Relaxed structures: ZnSe

Biaxial strain was applied to ZnSe in the (0001) plane. Positive strain is tensile. The atoms and the rest of the lattice relaxed, so that the only stress is the imposed one.

ZnSe (P3m1), relaxed in vdW-DF-cx (SIESTA):
{"group": "P3m1", "cell": {"a": 4.043, "c": 26.469}, "sites": [["Se", "1a", 0, 0, 0.0934], ["Se", "1a", 0, 0, 0.344], ["Se", "1a", 0, 0, 0.594], ["Se", "1b", "1/3", "2/3", 0.2187], ["Se", "1b", "1/3", "2/3", 0.4693], ["Se", "1b", "1/3", "2/3", 0.8438], ["Se", "1c", "2/3", "1/3", 0.7186], ["Se", "1c", "2/3", "1/3", 0.9685], ["Zn", "1a", 0, 0, 0.2502], ["Zn", "1a", 0, 0, 0.5004], ["Zn", "1a", 0, 0, 0.9997], ["Zn", "1b", "1/3", "2/3", 0.1249], ["Zn", "1b", "1/3", "2/3", 0.3755], ["Zn", "1b", "1/3", "2/3", 0.75], ["Zn", "1c", "2/3", "1/3", 0.6251], ["Zn", "1c", "2/3", "1/3", 0.8749]]}

ZnSe (P3m1), +1% biaxial strain in the (0001) plane, relaxed in r2SCAN (our DFT code):
{"group": "P3m1", "cell": {"a": 4.043, "c": 26.069}, "sites": [["Se", "1a", 0, 0, 0.0937], ["Se", "1a", 0, 0, 0.3442], ["Se", "1a", 0, 0, 0.5942], ["Se", "1b", "1/3", "2/3", 0.2189], ["Se", "1b", "1/3", "2/3", 0.4694], ["Se", "1b", "1/3", "2/3", 0.8442], ["Se", "1c", "2/3", "1/3", 0.719], ["Se", "1c", "2/3", "1/3", 0.969], ["Zn", "1a", 0, 0, 0.2498], ["Zn", "1a", 0, 0, 0.5001], ["Zn", "1a", 0, 0, 0.9995], ["Zn", "1b", "1/3", "2/3", 0.1245], ["Zn", "1b", "1/3", "2/3", 0.375], ["Zn", "1b", "1/3", "2/3", 0.7498], ["Zn", "1c", "2/3", "1/3", 0.6248], ["Zn", "1c", "2/3", "1/3", 0.8748]]}

ZnSe (P3m1), +1% biaxial strain in the (0001) plane, relaxed in PBEsol (our DFT code):
{"group": "P3m1", "cell": {"a": 4.02, "c": 25.91}, "sites": [["Se", "1a", 0, 0, 0.0938], ["Se", "1a", 0, 0, 0.3442], ["Se", "1a", 0, 0, 0.5942], ["Se", "1b", "1/3", "2/3", 0.219], ["Se", "1b", "1/3", "2/3", 0.4694], ["Se", "1b", "1/3", "2/3", 0.8442], ["Se", "1c", "2/3", "1/3", 0.719], ["Se", "1c", "2/3", "1/3", 0.969], ["Zn", "1a", 0, 0, 0.2498], ["Zn", "1a", 0, 0, 0.5], ["Zn", "1a", 0, 0, 0.9995], ["Zn", "1b", "1/3", "2/3", 0.1245], ["Zn", "1b", "1/3", "2/3", 0.375], ["Zn", "1b", "1/3", "2/3", 0.7497], ["Zn", "1c", "2/3", "1/3", 0.6247], ["Zn", "1c", "2/3", "1/3", 0.8748]]}

ZnSe (P3m1), +1% biaxial strain in the (0001) plane, relaxed in vdW-DF-cx (SIESTA):
{"group": "P3m1", "cell": {"a": 4.083, "c": 26.312}, "sites": [["Se", "1a", 0, 0, 0.0938], ["Se", "1a", 0, 0, 0.3442], ["Se", "1a", 0, 0, 0.5943], ["Se", "1b", "1/3", "2/3", 0.219], ["Se", "1b", "1/3", "2/3", 0.4694], ["Se", "1b", "1/3", "2/3", 0.8442], ["Se", "1c", "2/3", "1/3", 0.719], ["Se", "1c", "2/3", "1/3", 0.969], ["Zn", "1a", 0, 0, 0.2498], ["Zn", "1a", 0, 0, 0.4999], ["Zn", "1a", 0, 0, 0.9995], ["Zn", "1b", "1/3", "2/3", 0.1246], ["Zn", "1b", "1/3", "2/3", 0.375], ["Zn", "1b", "1/3", "2/3", 0.7498], ["Zn", "1c", "2/3", "1/3", 0.6247], ["Zn", "1c", "2/3", "1/3", 0.8747]]}

ZnSe (P3m1), +2% biaxial strain in the (0001) plane, relaxed in r2SCAN (our DFT code):
{"group": "P3m1", "cell": {"a": 4.083, "c": 25.917}, "sites": [["Se", "1a", 0, 0, 0.094], ["Se", "1a", 0, 0, 0.3445], ["Se", "1a", 0, 0, 0.5946], ["Se", "1b", "1/3", "2/3", 0.2192], ["Se", "1b", "1/3", "2/3", 0.4698], ["Se", "1b", "1/3", "2/3", 0.8445], ["Se", "1c", "2/3", "1/3", 0.7193], ["Se", "1c", "2/3", "1/3", 0.9693], ["Zn", "1a", 0, 0, 0.2495], ["Zn", "1a", 0, 0, 0.4998], ["Zn", "1a", 0, 0, 0.9992], ["Zn", "1b", "1/3", "2/3", 0.1242], ["Zn", "1b", "1/3", "2/3", 0.3748], ["Zn", "1b", "1/3", "2/3", 0.7495], ["Zn", "1c", "2/3", "1/3", 0.6245], ["Zn", "1c", "2/3", "1/3", 0.8745]]}

ZnSe (P3m1), +2% biaxial strain in the (0001) plane, relaxed in PBEsol (our DFT code):
{"group": "P3m1", "cell": {"a": 4.06, "c": 25.752}, "sites": [["Se", "1a", 0, 0, 0.094], ["Se", "1a", 0, 0, 0.3445], ["Se", "1a", 0, 0, 0.5946], ["Se", "1b", "1/3", "2/3", 0.2193], ["Se", "1b", "1/3", "2/3", 0.4698], ["Se", "1b", "1/3", "2/3", 0.8446], ["Se", "1c", "2/3", "1/3", 0.7193], ["Se", "1c", "2/3", "1/3", 0.9693], ["Zn", "1a", 0, 0, 0.2494], ["Zn", "1a", 0, 0, 0.4997], ["Zn", "1a", 0, 0, 0.9992], ["Zn", "1b", "1/3", "2/3", 0.1241], ["Zn", "1b", "1/3", "2/3", 0.3747], ["Zn", "1b", "1/3", "2/3", 0.7494], ["Zn", "1c", "2/3", "1/3", 0.6244], ["Zn", "1c", "2/3", "1/3", 0.8745]]}

ZnSe (P3m1), +2% biaxial strain in the (0001) plane, relaxed in vdW-DF-cx (SIESTA):
{"group": "P3m1", "cell": {"a": 4.124, "c": 26.142}, "sites": [["Se", "1a", 0, 0, 0.0942], ["Se", "1a", 0, 0, 0.3446], ["Se", "1a", 0, 0, 0.5946], ["Se", "1b", "1/3", "2/3", 0.2195], ["Se", "1b", "1/3", "2/3", 0.4699], ["Se", "1b", "1/3", "2/3", 0.8445], ["Se", "1c", "2/3", "1/3", 0.7194], ["Se", "1c", "2/3", "1/3", 0.9693], ["Zn", "1a", 0, 0, 0.2495], ["Zn", "1a", 0, 0, 0.4995], ["Zn", "1a", 0, 0, 0.9991], ["Zn", "1b", "1/3", "2/3", 0.1242], ["Zn", "1b", "1/3", "2/3", 0.3746], ["Zn", "1b", "1/3", "2/3", 0.7493], ["Zn", "1c", "2/3", "1/3", 0.6243], ["Zn", "1c", "2/3", "1/3", 0.8742]]}

ZnSe (P3m1), +3% biaxial strain in the (0001) plane, relaxed in r2SCAN (our DFT code):
{"group": "P3m1", "cell": {"a": 4.123, "c": 25.771}, "sites": [["Se", "1a", 0, 0, 0.0942], ["Se", "1a", 0, 0, 0.3448], ["Se", "1a", 0, 0, 0.5949], ["Se", "1b", "1/3", "2/3", 0.2195], ["Se", "1b", "1/3", "2/3", 0.4701], ["Se", "1b", "1/3", "2/3", 0.8448], ["Se", "1c", "2/3", "1/3", 0.7195], ["Se", "1c", "2/3", "1/3", 0.9696], ["Zn", "1a", 0, 0, 0.2492], ["Zn", "1a", 0, 0, 0.4995], ["Zn", "1a", 0, 0, 0.9989], ["Zn", "1b", "1/3", "2/3", 0.1239], ["Zn", "1b", "1/3", "2/3", 0.3745], ["Zn", "1b", "1/3", "2/3", 0.7492], ["Zn", "1c", "2/3", "1/3", 0.6242], ["Zn", "1c", "2/3", "1/3", 0.8742]]}

ZnSe (P3m1), +3% biaxial strain in the (0001) plane, relaxed in PBEsol (our DFT code):
{"group": "P3m1", "cell": {"a": 4.099, "c": 25.599}, "sites": [["Se", "1a", 0, 0, 0.0943], ["Se", "1a", 0, 0, 0.3449], ["Se", "1a", 0, 0, 0.5949], ["Se", "1b", "1/3", "2/3", 0.2196], ["Se", "1b", "1/3", "2/3", 0.4702], ["Se", "1b", "1/3", "2/3", 0.8449], ["Se", "1c", "2/3", "1/3", 0.7196], ["Se", "1c", "2/3", "1/3", 0.9696], ["Zn", "1a", 0, 0, 0.2491], ["Zn", "1a", 0, 0, 0.4994], ["Zn", "1a", 0, 0, 0.9988], ["Zn", "1b", "1/3", "2/3", 0.1238], ["Zn", "1b", "1/3", "2/3", 0.3744], ["Zn", "1b", "1/3", "2/3", 0.7491], ["Zn", "1c", "2/3", "1/3", 0.6241], ["Zn", "1c", "2/3", "1/3", 0.8741]]}

ZnSe (P3m1), +3% biaxial strain in the (0001) plane, relaxed in vdW-DF-cx (SIESTA):
{"group": "P3m1", "cell": {"a": 4.164, "c": 25.975}, "sites": [["Se", "1a", 0, 0, 0.0945], ["Se", "1a", 0, 0, 0.345], ["Se", "1a", 0, 0, 0.595], ["Se", "1b", "1/3", "2/3", 0.2198], ["Se", "1b", "1/3", "2/3", 0.4703], ["Se", "1b", "1/3", "2/3", 0.8449], ["Se", "1c", "2/3", "1/3", 0.7197], ["Se", "1c", "2/3", "1/3", 0.9697], ["Zn", "1a", 0, 0, 0.2491], ["Zn", "1a", 0, 0, 0.4992], ["Zn", "1a", 0, 0, 0.9987], ["Zn", "1b", "1/3", "2/3", 0.1238], ["Zn", "1b", "1/3", "2/3", 0.3743], ["Zn", "1b", "1/3", "2/3", 0.749], ["Zn", "1c", "2/3", "1/3", 0.624], ["Zn", "1c", "2/3", "1/3", 0.8739]]}

ZnSe (P3m1), +3% biaxial strain in the (0001) plane, other dimensions held, relaxed in r2SCAN (our DFT code):
{"group": "P3m1", "cell": {"a": 4.123, "c": 26.225}, "sites": [["Se", "1a", 0, 0, 0.0939], ["Se", "1a", 0, 0, 0.3444], ["Se", "1a", 0, 0, 0.5944], ["Se", "1b", "1/3", "2/3", 0.2191], ["Se", "1b", "1/3", "2/3", 0.4697], ["Se", "1b", "1/3", "2/3", 0.8444], ["Se", "1c", "2/3", "1/3", 0.7192], ["Se", "1c", "2/3", "1/3", 0.9692], ["Zn", "1a", 0, 0, 0.2496], ["Zn", "1a", 0, 0, 0.4998], ["Zn", "1a", 0, 0, 0.9993], ["Zn", "1b", "1/3", "2/3", 0.1243], ["Zn", "1b", "1/3", "2/3", 0.3748], ["Zn", "1b", "1/3", "2/3", 0.7496], ["Zn", "1c", "2/3", "1/3", 0.6246], ["Zn", "1c", "2/3", "1/3", 0.8746]]}

ZnSe (P3m1), +3% biaxial strain in the (0001) plane, other dimensions held, relaxed in PBEsol (our DFT code):
{"group": "P3m1", "cell": {"a": 4.099, "c": 26.072}, "sites": [["Se", "1a", 0, 0, 0.094], ["Se", "1a", 0, 0, 0.3444], ["Se", "1a", 0, 0, 0.5944], ["Se", "1b", "1/3", "2/3", 0.2192], ["Se", "1b", "1/3", "2/3", 0.4697], ["Se", "1b", "1/3", "2/3", 0.8444], ["Se", "1c", "2/3", "1/3", 0.7192], ["Se", "1c", "2/3", "1/3", 0.9692], ["Zn", "1a", 0, 0, 0.2496], ["Zn", "1a", 0, 0, 0.4998], ["Zn", "1a", 0, 0, 0.9993], ["Zn", "1b", "1/3", "2/3", 0.1243], ["Zn", "1b", "1/3", "2/3", 0.3748], ["Zn", "1b", "1/3", "2/3", 0.7495], ["Zn", "1c", "2/3", "1/3", 0.6245], ["Zn", "1c", "2/3", "1/3", 0.8746]]}

ZnSe (P3m1), +3% biaxial strain in the (0001) plane, other dimensions held, relaxed in vdW-DF-cx (SIESTA):
{"group": "P3m1", "cell": {"a": 4.164, "c": 26.474}, "sites": [["Se", "1a", 0, 0, 0.0941], ["Se", "1a", 0, 0, 0.3445], ["Se", "1a", 0, 0, 0.5945], ["Se", "1b", "1/3", "2/3", 0.2193], ["Se", "1b", "1/3", "2/3", 0.4697], ["Se", "1b", "1/3", "2/3", 0.8445], ["Se", "1c", "2/3", "1/3", 0.7193], ["Se", "1c", "2/3", "1/3", 0.9693], ["Zn", "1a", 0, 0, 0.2495], ["Zn", "1a", 0, 0, 0.4996], ["Zn", "1a", 0, 0, 0.9992], ["Zn", "1b", "1/3", "2/3", 0.1243], ["Zn", "1b", "1/3", "2/3", 0.3747], ["Zn", "1b", "1/3", "2/3", 0.7495], ["Zn", "1c", "2/3", "1/3", 0.6244], ["Zn", "1c", "2/3", "1/3", 0.8744]]}
